Computed properties of Ti5Ni3 (P4/mmm)

Ti5Ni3 was derived from Ti5Ir3 (P4/mmm) by replacing Ir by Ni.

Method
The geometry is from r2SCAN (our DFT code, 500 eV cutoff) under symmetry constraints. Values from the hybrid HSE06 (our DFT code) and PBEsol (our DFT code) follow a separate relaxation.

Computing times, on virtual CPUs of a shared Intel Xeon server
Method | k-points | One run
r2SCAN (our DFT code) | 12×12×3 | 81 s on 1 CPU
PBEsol (our DFT code) | 12×12×3 | 64 s on 1 CPU
r2SCAN+rVV10 (our DFT code) | 12×12×3 | 66 s on 1 CPU
HSE06 (our DFT code) | 10×10×3 | 70 s on 6 CPUs
HISS (our DFT code) | 10×10×3 | 61 s on 6 CPUs
One run is the wall time to compute the 8-atom cell from scratch, at fixed geometry with those k-points, plus any analysis of its bands, orbitals and charges, which differs between methods.

The properties listed below are for a state with no moment on Ni. HSE06 tends to make a metal's bands too wide and its moments too large, so a GGA is often nearer to measurement. The density of states is a broadened average over interpolated bands, and can be 20% or more from the value at the Fermi level itself.

Properties
Formation energy (eV/atom): r2SCAN gives −0.295, HSE06 gives −0.265, PBEsol gives −0.315
Volume per atom (Å³): r2SCAN gives 14.24, HSE06 gives 14.23, PBEsol gives 13.92
Bulk modulus (GPa): PBEsol gives 155
Density of states at E_F (states/eV per atom): r2SCAN gives 0.96, HSE06 gives 0.58, PBEsol gives 1.10
Shear modulus (GPa): PBEsol gives 49
Debye temperature from elasticity (K): PBEsol gives 391

It has no band gap in r2SCAN, and the states at the Fermi level are mainly Ti d and Ni d. It has none in HSE06 or HISS either.

Stability
At 0 K, PBEsol finds an imaginary vibration in a supercell of 256 atoms, which may only come from too few k-points, though PBEsol in the program GPAW finds no imaginary vibration at the zone centre.

Structure
The crystal is tetragonal (P4/mmm). Its primitive cell in extended XYZ format, in Å:
8
Lattice="2.9766 0 0 0 2.9766 0 0 0 12.8573" pbc="T T T"
Ti 0 0 0
Ti 0 0 3.061
Ti 0 0 9.796
Ti 1.488 1.488 4.896
Ti 1.488 1.488 7.961
Ni 0 0 6.429
Ni 1.488 1.488 1.432
Ni 1.488 1.488 11.426